Relaxed structures: C4H6N6O3

Hydrostatic pressure was applied to C4H6N6O3. The atoms and the lattice relaxed at each pressure.

C4H6N6O3 (C2/c), relaxed in HSE06+D3 (VASP):
{"group": "C2/c", "cell": {"a": 12.758, "b": 8.729, "c": 7.103, "beta": 111.81}, "sites": [["C", "8f", 0.053, 0.375, 0.7365], ["C", "8f", 0.1197, 0.2523, 0.6937], ["H", "8f", 0.0713, 0.0458, 0.9707], ["H", "8f", 0.2264, 0.305, 0.3053], ["H", "8f", 0.2333, 0.1218, 0.214], ["N", "8f", 0.063, 0.1325, 0.6072], ["N", "8f", 0.0831, 0.4829, 0.2319], ["N", "8f", 0.2288, 0.2775, 0.7299], ["O", "4e", 0, 0.3952, 0.25], ["O", "8f", 0.1287, 0.0308, 0.5477]]}

C4H6N6O3 (C2/c), relaxed in rVV10 (our DFT code):
{"group": "C2/c", "cell": {"a": 12.789, "b": 8.788, "c": 6.938, "beta": 112.52}, "sites": [["C", "8f", 0.0539, 0.3795, 0.7388], ["C", "8f", 0.1202, 0.2565, 0.6958], ["H", "8f", 0.0706, 0.044, 0.9646], ["H", "8f", 0.2255, 0.3017, 0.3074], ["H", "8f", 0.2314, 0.1166, 0.2148], ["N", "8f", 0.0624, 0.1349, 0.6079], ["N", "8f", 0.086, 0.4782, 0.2356], ["N", "8f", 0.2298, 0.2821, 0.7279], ["O", "4e", 0, 0.388, 0.25], ["O", "8f", 0.1293, 0.0343, 0.5413]]}

C4H6N6O3 (C2/c), relaxed in r2SCAN+D3(BJ) (our DFT code):
{"group": "C2/c", "cell": {"a": 12.747, "b": 8.87, "c": 6.893, "beta": 113.98}, "sites": [["C", "8f", 0.0536, 0.3738, 0.7389], ["C", "8f", 0.1197, 0.2538, 0.695], ["H", "8f", 0.0704, 0.0416, 0.9656], ["H", "8f", 0.2274, 0.2994, 0.3129], ["H", "8f", 0.2337, 0.1178, 0.2201], ["N", "8f", 0.0624, 0.1331, 0.6082], ["N", "8f", 0.0848, 0.486, 0.2356], ["N", "8f", 0.2288, 0.2813, 0.726], ["O", "4e", 0, 0.3988, 0.25], ["O", "8f", 0.1285, 0.0363, 0.5426]]}

C4H6N6O3 (C2/c), relaxed in r2SCAN+D3(BJ)-ATM (our DFT code):
{"group": "C2/c", "cell": {"a": 12.78, "b": 8.865, "c": 6.939, "beta": 113.7}, "sites": [["C", "8f", 0.0533, 0.3736, 0.7382], ["C", "8f", 0.1193, 0.2535, 0.6945], ["H", "8f", 0.0706, 0.0421, 0.9671], ["H", "8f", 0.2281, 0.2998, 0.3129], ["H", "8f", 0.2345, 0.1184, 0.2203], ["N", "8f", 0.0623, 0.1328, 0.6085], ["N", "8f", 0.0843, 0.4861, 0.2346], ["N", "8f", 0.228, 0.2809, 0.7255], ["O", "4e", 0, 0.3989, 0.25], ["O", "8f", 0.1285, 0.0355, 0.5441]]}

C4H6N6O3 (C2/c), at 1 GPa, relaxed in HSE06+D3 (VASP):
{"group": "C2/c", "cell": {"a": 12.582, "b": 8.764, "c": 6.81, "beta": 113.54}, "sites": [["C", "8f", 0.0546, 0.3758, 0.7402], ["C", "8f", 0.1221, 0.2541, 0.6965], ["H", "8f", 0.0697, 0.043, 0.9617], ["H", "8f", 0.2226, 0.3021, 0.3054], ["H", "8f", 0.229, 0.118, 0.2132], ["N", "8f", 0.0635, 0.1343, 0.6059], ["N", "8f", 0.0857, 0.4828, 0.2379], ["N", "8f", 0.2328, 0.2802, 0.7321], ["O", "4e", 0, 0.3954, 0.25], ["O", "8f", 0.1287, 0.0351, 0.5396]]}

C4H6N6O3 (C2/c), at 1 GPa, relaxed in rVV10 (our DFT code):
{"group": "C2/c", "cell": {"a": 12.632, "b": 8.825, "c": 6.708, "beta": 114.22}, "sites": [["C", "8f", 0.0554, 0.3798, 0.7425], ["C", "8f", 0.1224, 0.2578, 0.6988], ["H", "8f", 0.069, 0.0411, 0.9559], ["H", "8f", 0.2223, 0.2992, 0.3074], ["H", "8f", 0.2276, 0.1137, 0.2137], ["N", "8f", 0.0626, 0.1366, 0.6064], ["N", "8f", 0.0885, 0.4785, 0.2417], ["N", "8f", 0.2334, 0.2839, 0.7311], ["O", "4e", 0, 0.3888, 0.25], ["O", "8f", 0.1289, 0.0388, 0.5332]]}

C4H6N6O3 (C2/c), at 1 GPa, relaxed in r2SCAN+D3(BJ) (our DFT code):
{"group": "C2/c", "cell": {"a": 12.561, "b": 8.893, "c": 6.664, "beta": 115.67}, "sites": [["C", "8f", 0.0553, 0.3748, 0.7427], ["C", "8f", 0.1221, 0.2554, 0.698], ["H", "8f", 0.0685, 0.0391, 0.9569], ["H", "8f", 0.2235, 0.2973, 0.3117], ["H", "8f", 0.2292, 0.1149, 0.2181], ["N", "8f", 0.0624, 0.1354, 0.6058], ["N", "8f", 0.0875, 0.4855, 0.2418], ["N", "8f", 0.2331, 0.283, 0.7302], ["O", "4e", 0, 0.3986, 0.25], ["O", "8f", 0.1279, 0.0407, 0.5338]]}

C4H6N6O3 (C2/c), at 1 GPa, relaxed in r2SCAN+D3(BJ)-ATM (our DFT code):
{"group": "C2/c", "cell": {"a": 12.592, "b": 8.891, "c": 6.693, "beta": 115.45}, "sites": [["C", "8f", 0.055, 0.3747, 0.7422], ["C", "8f", 0.1217, 0.2552, 0.6976], ["H", "8f", 0.0688, 0.0394, 0.9581], ["H", "8f", 0.2242, 0.2974, 0.3121], ["H", "8f", 0.2299, 0.1152, 0.2185], ["N", "8f", 0.0625, 0.135, 0.6064], ["N", "8f", 0.0871, 0.4856, 0.241], ["N", "8f", 0.2324, 0.2829, 0.7294], ["O", "4e", 0, 0.3986, 0.25], ["O", "8f", 0.128, 0.0401, 0.5352]]}

C4H6N6O3 (C2/c), at 2 GPa, relaxed in HSE06+D3 (VASP):
{"group": "C2/c", "cell": {"a": 12.445, "b": 8.812, "c": 6.629, "beta": 115.35}, "sites": [["C", "8f", 0.056, 0.3759, 0.7433], ["C", "8f", 0.1238, 0.2553, 0.6988], ["H", "8f", 0.0681, 0.0405, 0.9549], ["H", "8f", 0.22, 0.2996, 0.3061], ["H", "8f", 0.2257, 0.1154, 0.2134], ["N", "8f", 0.0634, 0.1359, 0.6047], ["N", "8f", 0.0878, 0.4835, 0.243], ["N", "8f", 0.2359, 0.282, 0.7343], ["O", "4e", 0, 0.3968, 0.25], ["O", "8f", 0.1281, 0.0392, 0.5334]]}

C4H6N6O3 (C2/c), at 2 GPa, relaxed in rVV10 (our DFT code):
{"group": "C2/c", "cell": {"a": 12.496, "b": 8.856, "c": 6.56, "beta": 115.54}, "sites": [["C", "8f", 0.0567, 0.3798, 0.7455], ["C", "8f", 0.1241, 0.2585, 0.7012], ["H", "8f", 0.0677, 0.0391, 0.9499], ["H", "8f", 0.2196, 0.2979, 0.3071], ["H", "8f", 0.2245, 0.1121, 0.2131], ["N", "8f", 0.0625, 0.1379, 0.6049], ["N", "8f", 0.0905, 0.4792, 0.2464], ["N", "8f", 0.2365, 0.2847, 0.7343], ["O", "4e", 0, 0.3898, 0.25], ["O", "8f", 0.1284, 0.0419, 0.5275]]}

C4H6N6O3 (C2/c), at 2 GPa, relaxed in r2SCAN+D3(BJ) (our DFT code):
{"group": "C2/c", "cell": {"a": 12.413, "b": 8.914, "c": 6.518, "beta": 116.96}, "sites": [["C", "8f", 0.0566, 0.3753, 0.7456], ["C", "8f", 0.1239, 0.2564, 0.7003], ["H", "8f", 0.067, 0.0374, 0.9509], ["H", "8f", 0.2205, 0.2961, 0.3109], ["H", "8f", 0.2258, 0.1133, 0.2172], ["N", "8f", 0.0622, 0.1369, 0.6038], ["N", "8f", 0.0897, 0.4854, 0.2466], ["N", "8f", 0.2365, 0.2838, 0.7337], ["O", "4e", 0, 0.3988, 0.25], ["O", "8f", 0.1273, 0.0437, 0.5277]]}

C4H6N6O3 (C2/c), at 2 GPa, relaxed in r2SCAN+D3(BJ)-ATM (our DFT code):
{"group": "C2/c", "cell": {"a": 12.442, "b": 8.911, "c": 6.543, "beta": 116.8}, "sites": [["C", "8f", 0.0564, 0.3752, 0.7452], ["C", "8f", 0.1236, 0.2563, 0.7], ["H", "8f", 0.0672, 0.0376, 0.9519], ["H", "8f", 0.2211, 0.2961, 0.3112], ["H", "8f", 0.2265, 0.1135, 0.2176], ["N", "8f", 0.0622, 0.1366, 0.6044], ["N", "8f", 0.0893, 0.4855, 0.2459], ["N", "8f", 0.2359, 0.2838, 0.733], ["O", "4e", 0, 0.3988, 0.25], ["O", "8f", 0.1273, 0.0433, 0.5287]]}

C4H6N6O3 (C2/c), at 3 GPa, relaxed in HSE06+D3 (VASP):
{"group": "C2/c", "cell": {"a": 12.334, "b": 8.832, "c": 6.509, "beta": 116.59}, "sites": [["C", "8f", 0.057, 0.3762, 0.7458], ["C", "8f", 0.1251, 0.2562, 0.7008], ["H", "8f", 0.0668, 0.039, 0.95], ["H", "8f", 0.2179, 0.2981, 0.3061], ["H", "8f", 0.2233, 0.1136, 0.2133], ["N", "8f", 0.0632, 0.137, 0.6036], ["N", "8f", 0.0895, 0.4837, 0.2469], ["N", "8f", 0.2385, 0.2832, 0.7364], ["O", "4e", 0, 0.3971, 0.25], ["O", "8f", 0.1275, 0.0419, 0.5285]]}

C4H6N6O3 (C2/c), at 3 GPa, relaxed in rVV10 (our DFT code):
{"group": "C2/c", "cell": {"a": 12.377, "b": 8.881, "c": 6.454, "beta": 116.66}, "sites": [["C", "8f", 0.0577, 0.3796, 0.7479], ["C", "8f", 0.1255, 0.259, 0.7031], ["H", "8f", 0.0665, 0.0378, 0.9455], ["H", "8f", 0.2174, 0.2972, 0.307], ["H", "8f", 0.2219, 0.1112, 0.2132], ["N", "8f", 0.0622, 0.1389, 0.6035], ["N", "8f", 0.0922, 0.4798, 0.2503], ["N", "8f", 0.2392, 0.285, 0.7369], ["O", "4e", 0, 0.3907, 0.25], ["O", "8f", 0.1278, 0.0443, 0.5228]]}

C4H6N6O3 (C2/c), at 3 GPa, relaxed in r2SCAN+D3(BJ) (our DFT code):
{"group": "C2/c", "cell": {"a": 12.294, "b": 8.921, "c": 6.414, "beta": 117.89}, "sites": [["C", "8f", 0.0577, 0.3756, 0.7479], ["C", "8f", 0.1252, 0.257, 0.7019], ["H", "8f", 0.0658, 0.0366, 0.9467], ["H", "8f", 0.2183, 0.2956, 0.3106], ["H", "8f", 0.2232, 0.1124, 0.217], ["N", "8f", 0.0619, 0.138, 0.6022], ["N", "8f", 0.0915, 0.4853, 0.2502], ["N", "8f", 0.2392, 0.2842, 0.7362], ["O", "4e", 0, 0.3987, 0.25], ["O", "8f", 0.1267, 0.0456, 0.5229]]}

C4H6N6O3 (C2/c), at 3 GPa, relaxed in r2SCAN+D3(BJ)-ATM (our DFT code):
{"group": "C2/c", "cell": {"a": 12.323, "b": 8.917, "c": 6.435, "beta": 117.76}, "sites": [["C", "8f", 0.0575, 0.3756, 0.7475], ["C", "8f", 0.125, 0.257, 0.7018], ["H", "8f", 0.0659, 0.0367, 0.9474], ["H", "8f", 0.2189, 0.2955, 0.311], ["H", "8f", 0.2238, 0.1123, 0.2171], ["N", "8f", 0.0619, 0.1378, 0.6027], ["N", "8f", 0.0911, 0.4852, 0.2497], ["N", "8f", 0.2386, 0.2843, 0.7357], ["O", "4e", 0, 0.3987, 0.25], ["O", "8f", 0.1267, 0.0453, 0.5238]]}

C4H6N6O3 (C2/c), at 4 GPa, relaxed in HSE06+D3 (VASP):
{"group": "C2/c", "cell": {"a": 12.236, "b": 8.845, "c": 6.412, "beta": 117.51}, "sites": [["C", "8f", 0.0579, 0.3764, 0.7478], ["C", "8f", 0.1262, 0.2568, 0.7023], ["H", "8f", 0.0658, 0.0381, 0.9464], ["H", "8f", 0.2161, 0.2974, 0.3062], ["H", "8f", 0.2211, 0.1125, 0.2135], ["N", "8f", 0.0629, 0.1379, 0.6025], ["N", "8f", 0.091, 0.4837, 0.2501], ["N", "8f", 0.2407, 0.2837, 0.7384], ["O", "4e", 0, 0.3973, 0.25], ["O", "8f", 0.127, 0.0438, 0.5247]]}

C4H6N6O3 (C2/c), at 4 GPa, relaxed in rVV10 (our DFT code):
{"group": "C2/c", "cell": {"a": 12.277, "b": 8.893, "c": 6.37, "beta": 117.46}, "sites": [["C", "8f", 0.0586, 0.3796, 0.7498], ["C", "8f", 0.1266, 0.2593, 0.7046], ["H", "8f", 0.0655, 0.0371, 0.9422], ["H", "8f", 0.2156, 0.2969, 0.3069], ["H", "8f", 0.2197, 0.1106, 0.2133], ["N", "8f", 0.0619, 0.1397, 0.6022], ["N", "8f", 0.0937, 0.4801, 0.2534], ["N", "8f", 0.2415, 0.2852, 0.7391], ["O", "4e", 0, 0.3912, 0.25], ["O", "8f", 0.1274, 0.0459, 0.519]]}

C4H6N6O3 (C2/c), at 4 GPa, relaxed in r2SCAN+D3(BJ) (our DFT code):
{"group": "C2/c", "cell": {"a": 12.198, "b": 8.917, "c": 6.333, "beta": 118.56}, "sites": [["C", "8f", 0.0586, 0.376, 0.7497], ["C", "8f", 0.1263, 0.2575, 0.7032], ["H", "8f", 0.0648, 0.0363, 0.9437], ["H", "8f", 0.2165, 0.2955, 0.3103], ["H", "8f", 0.2211, 0.1116, 0.217], ["N", "8f", 0.0616, 0.1387, 0.6008], ["N", "8f", 0.0929, 0.4849, 0.2532], ["N", "8f", 0.2413, 0.2845, 0.7381], ["O", "4e", 0, 0.3984, 0.25], ["O", "8f", 0.1261, 0.0469, 0.5192]]}

C4H6N6O3 (C2/c), at 4 GPa, relaxed in r2SCAN+D3(BJ)-ATM (our DFT code):
{"group": "C2/c", "cell": {"a": 12.22, "b": 8.917, "c": 6.351, "beta": 118.46}, "sites": [["C", "8f", 0.0584, 0.3759, 0.7494], ["C", "8f", 0.1261, 0.2574, 0.7031], ["H", "8f", 0.0649, 0.0363, 0.9442], ["H", "8f", 0.217, 0.2954, 0.3105], ["H", "8f", 0.2216, 0.1117, 0.217], ["N", "8f", 0.0616, 0.1386, 0.6012], ["N", "8f", 0.0926, 0.485, 0.2527], ["N", "8f", 0.2409, 0.2845, 0.7378], ["O", "4e", 0, 0.3984, 0.25], ["O", "8f", 0.1261, 0.0467, 0.5198]]}
